Relaxed structures: Sn3Ge2SiN8

A uniaxial stress strained Sn3Ge2SiN8 along [1-100]. Positive strain is tensile. Indices refer to the conventional cell of the ordered crystal (R3m). On the cubic axes of the simpler crystal in which Ge and Sn aren't told apart, [1-100] is of the type <211>. The atoms and the rest of the lattice relaxed, so that the only stress is the imposed one.

Sn3Ge2SiN8 (R3m), relaxed in HSE06 (VASP):
{"group": "R3m", "cell": {"a": 6.035, "c": 14.761}, "sites": [["Ge", "3a", 0, 0, 0.1261], ["Ge", "3a", 0, 0, 0.4975], ["N", "3a", 0, 0, 0.3721], ["N", "3a", 0, 0, 0.8733], ["N", "9b", 0.0156, 0.5078, 0.8715], ["N", "9b", 0.1676, 0.3352, 0.7127], ["Si", "3a", 0, 0, 0.7526], ["Sn", "9b", 0.0009, 0.5005, 0.6253]]}

Sn3Ge2SiN8 (R3m), relaxed in PBEsol (GPAW):
{"group": "R3m", "cell": {"a": 6.062, "c": 14.823}, "sites": [["Ge", "3a", 0, 0, 0.1258], ["Ge", "3a", 0, 0, 0.4978], ["N", "3a", 0, 0, 0.3716], ["N", "3a", 0, 0, 0.8734], ["N", "9b", 0.0165, 0.5082, 0.8718], ["N", "9b", 0.1677, 0.3354, 0.7126], ["Si", "3a", 0, 0, 0.7525], ["Sn", "9b", 0.0011, 0.5005, 0.6253]]}

Sn3Ge2SiN8 (R3m), -0.5% uniaxial strain along [1-100], relaxed in HSE06 (VASP):
{"group": "Cm", "cell": {"a": 10.4, "b": 6.043, "c": 6.027, "beta": 125.21}, "sites": [["Ge", "2a", 0.1258, 0, 0.3782], ["Ge", "2a", 0.4975, 0, 0.4923], ["N", "2a", 0.3636, 0, 0.6144], ["N", "2a", 0.3725, 0, 0.1163], ["N", "2a", 0.3729, 0.5, 0.6197], ["N", "2a", 0.3805, 0.5, 0.138], ["N", "4b", 0.125, 0.2382, 0.6142], ["N", "4b", 0.1293, 0.2486, 0.1384], ["Si", "2a", 0.2527, 0.5, 0.258], ["Sn", "2a", 0.1249, 0, 0.8762], ["Sn", "4b", 0.3756, 0.2506, 0.8758]]}

Sn3Ge2SiN8 (R3m), -0.5% uniaxial strain along [1-100], relaxed in PBEsol (GPAW):
{"group": "Cm", "cell": {"a": 10.447, "b": 6.07, "c": 6.052, "beta": 125.21}, "sites": [["Ge", "2a", 0.1256, 0, 0.3773], ["Ge", "2a", 0.4978, 0, 0.4931], ["N", "2a", 0.3635, 0, 0.6155], ["N", "2a", 0.3721, 0, 0.1149], ["N", "2a", 0.3729, 0.5, 0.62], ["N", "2a", 0.3804, 0.5, 0.1375], ["N", "4b", 0.1255, 0.2374, 0.615], ["N", "4b", 0.1291, 0.2484, 0.1381], ["Si", "2a", 0.2525, 0.5, 0.2576], ["Sn", "2a", 0.1248, 0, 0.8761], ["Sn", "4b", 0.3756, 0.2507, 0.8758]]}

Sn3Ge2SiN8 (R3m), -0.5% uniaxial strain along [1-100], relaxed in r2SCAN (VASP):
{"group": "Cm", "cell": {"a": 10.449, "b": 6.071, "c": 6.051, "beta": 125.23}, "sites": [["Ge", "2a", 0.1257, 0, 0.3781], ["Ge", "2a", 0.4975, 0, 0.4925], ["N", "2a", 0.3636, 0, 0.6148], ["N", "2a", 0.3726, 0, 0.1165], ["N", "2a", 0.3726, 0.5, 0.6189], ["N", "2a", 0.38, 0.5, 0.1377], ["N", "4b", 0.1251, 0.2381, 0.6145], ["N", "4b", 0.1294, 0.2493, 0.1381], ["Si", "2a", 0.2527, 0.5, 0.2581], ["Sn", "2a", 0.1249, 0, 0.8764], ["Sn", "4b", 0.3756, 0.2507, 0.876]]}

Sn3Ge2SiN8 (R3m), +0.5% uniaxial strain along [1-100], relaxed in HSE06 (VASP):
{"group": "Cm", "cell": {"a": 10.443, "b": 6.027, "c": 6.031, "beta": 124.92}, "sites": [["Ge", "2a", 0.0024, 0.5, 0.4977], ["Ge", "2a", 0.3736, 0.5, 0.1254], ["N", "2a", 0.1201, 0, 0.3781], ["N", "2a", 0.1263, 0, 0.8727], ["N", "2a", 0.1284, 0.5, 0.3729], ["N", "2a", 0.1362, 0.5, 0.8869], ["N", "4b", 0.3715, 0.2514, 0.8806], ["N", "4b", 0.3743, 0.2616, 0.3631], ["Si", "2a", 0.2474, 0, 0.7526], ["Sn", "2a", 0.3752, 0.5, 0.6261], ["Sn", "4b", 0.1245, 0.2492, 0.1251]]}

Sn3Ge2SiN8 (R3m), +0.5% uniaxial strain along [1-100], relaxed in PBEsol (GPAW):
{"group": "Cm", "cell": {"a": 10.487, "b": 6.054, "c": 6.057, "beta": 124.9}, "sites": [["Ge", "2a", 0.0022, 0.5, 0.498], ["Ge", "2a", 0.3739, 0.5, 0.1253], ["N", "2a", 0.1199, 0, 0.3777], ["N", "2a", 0.1262, 0, 0.8727], ["N", "2a", 0.1289, 0.5, 0.3724], ["N", "2a", 0.1365, 0.5, 0.8881], ["N", "4b", 0.3717, 0.2515, 0.8806], ["N", "4b", 0.3737, 0.2622, 0.363], ["Si", "2a", 0.2476, 0, 0.7524], ["Sn", "2a", 0.3753, 0.5, 0.6263], ["Sn", "4b", 0.1244, 0.2491, 0.125]]}

Sn3Ge2SiN8 (R3m), +0.5% uniaxial strain along [1-100], relaxed in r2SCAN (VASP):
{"group": "Cm", "cell": {"a": 10.483, "b": 6.055, "c": 6.056, "beta": 124.88}, "sites": [["Ge", "2a", 0.0024, 0.5, 0.4978], ["Ge", "2a", 0.3736, 0.5, 0.1254], ["N", "2a", 0.1206, 0, 0.379], ["N", "2a", 0.1266, 0, 0.8724], ["N", "2a", 0.1283, 0.5, 0.3729], ["N", "2a", 0.1362, 0.5, 0.8872], ["N", "4b", 0.3713, 0.2507, 0.88], ["N", "4b", 0.3741, 0.2617, 0.3631], ["Si", "2a", 0.2474, 0, 0.7526], ["Sn", "2a", 0.3752, 0.5, 0.6263], ["Sn", "4b", 0.1244, 0.2491, 0.1251]]}

Sn3Ge2SiN8 (R3m), +1% uniaxial strain along [1-100], relaxed in HSE06 (VASP):
{"group": "Cm", "cell": {"a": 10.447, "b": 6.019, "c": 6.034, "beta": 124.64}, "sites": [["Ge", "2a", 0.0024, 0.5, 0.4977], ["Ge", "2a", 0.3731, 0.5, 0.1246], ["N", "2a", 0.1204, 0, 0.3789], ["N", "2a", 0.126, 0, 0.8721], ["N", "2a", 0.1288, 0.5, 0.3737], ["N", "2a", 0.1361, 0.5, 0.8867], ["N", "4b", 0.3718, 0.2514, 0.881], ["N", "4b", 0.3739, 0.2615, 0.3625], ["Si", "2a", 0.2475, 0, 0.7526], ["Sn", "2a", 0.3753, 0.5, 0.626], ["Sn", "4b", 0.1245, 0.2492, 0.1254]]}

Sn3Ge2SiN8 (R3m), +1% uniaxial strain along [1-100], relaxed in PBEsol (GPAW):
{"group": "Cm", "cell": {"a": 10.49, "b": 6.046, "c": 6.06, "beta": 124.62}, "sites": [["Ge", "2a", 0.0022, 0.5, 0.4982], ["Ge", "2a", 0.3736, 0.5, 0.1247], ["N", "2a", 0.1202, 0, 0.3783], ["N", "2a", 0.1257, 0, 0.872], ["N", "2a", 0.1293, 0.5, 0.3733], ["N", "2a", 0.1364, 0.5, 0.8879], ["N", "4b", 0.372, 0.2514, 0.8809], ["N", "4b", 0.3733, 0.262, 0.3624], ["Si", "2a", 0.2476, 0, 0.7524], ["Sn", "2a", 0.3753, 0.5, 0.6262], ["Sn", "4b", 0.1244, 0.2491, 0.1252]]}

Sn3Ge2SiN8 (R3m), +1% uniaxial strain along [1-100], relaxed in r2SCAN (VASP):
{"group": "Cm", "cell": {"a": 10.488, "b": 6.047, "c": 6.059, "beta": 124.6}, "sites": [["Ge", "2a", 0.0023, 0.5, 0.4978], ["Ge", "2a", 0.3732, 0.5, 0.1247], ["N", "2a", 0.1211, 0, 0.3797], ["N", "2a", 0.1262, 0, 0.8718], ["N", "2a", 0.1287, 0.5, 0.3737], ["N", "2a", 0.1361, 0.5, 0.887], ["N", "4b", 0.3717, 0.2507, 0.8804], ["N", "4b", 0.3737, 0.2616, 0.3625], ["Si", "2a", 0.2475, 0, 0.7527], ["Sn", "2a", 0.3753, 0.5, 0.6262], ["Sn", "4b", 0.1244, 0.2491, 0.1253]]}

Sn3Ge2SiN8 (R3m), +1% uniaxial strain along [1-100], other dimensions held, relaxed in HSE06 (VASP):
{"group": "Cm", "cell": {"a": 10.451, "b": 6.035, "c": 6.049, "beta": 124.75}, "sites": [["Ge", "2a", 0.0025, 0.5, 0.4978], ["Ge", "2a", 0.3734, 0.5, 0.1252], ["N", "2a", 0.1203, 0, 0.3782], ["N", "2a", 0.1261, 0, 0.8725], ["N", "2a", 0.1285, 0.5, 0.373], ["N", "2a", 0.1362, 0.5, 0.8871], ["N", "4b", 0.3716, 0.2515, 0.8806], ["N", "4b", 0.3741, 0.2617, 0.3629], ["Si", "2a", 0.2474, 0, 0.7526], ["Sn", "2a", 0.3752, 0.5, 0.626], ["Sn", "4b", 0.1245, 0.2492, 0.1252]]}

Sn3Ge2SiN8 (R3m), +1% uniaxial strain along [1-100], other dimensions held, relaxed in PBEsol (GPAW):
{"group": "Cm", "cell": {"a": 10.495, "b": 6.062, "c": 6.075, "beta": 124.74}, "sites": [["Ge", "2a", 0.0023, 0.5, 0.4982], ["Ge", "2a", 0.3738, 0.5, 0.1252], ["N", "2a", 0.1201, 0, 0.3778], ["N", "2a", 0.126, 0, 0.8725], ["N", "2a", 0.129, 0.5, 0.3726], ["N", "2a", 0.1364, 0.5, 0.8883], ["N", "4b", 0.3718, 0.2515, 0.8806], ["N", "4b", 0.3735, 0.2623, 0.3628], ["Si", "2a", 0.2476, 0, 0.7524], ["Sn", "2a", 0.3753, 0.5, 0.6262], ["Sn", "4b", 0.1244, 0.2491, 0.1251]]}

Sn3Ge2SiN8 (R3m), +1% uniaxial strain along [1-100], other dimensions held, relaxed in r2SCAN (VASP):
{"group": "Cm", "cell": {"a": 10.492, "b": 6.063, "c": 6.074, "beta": 124.71}, "sites": [["Ge", "2a", 0.0024, 0.5, 0.4979], ["Ge", "2a", 0.3735, 0.5, 0.1253], ["N", "2a", 0.1209, 0, 0.3791], ["N", "2a", 0.1264, 0, 0.8722], ["N", "2a", 0.1285, 0.5, 0.373], ["N", "2a", 0.1362, 0.5, 0.8874], ["N", "4b", 0.3715, 0.2507, 0.88], ["N", "4b", 0.3739, 0.2618, 0.3629], ["Si", "2a", 0.2474, 0, 0.7527], ["Sn", "2a", 0.3752, 0.5, 0.6262], ["Sn", "4b", 0.1244, 0.2491, 0.1251]]}
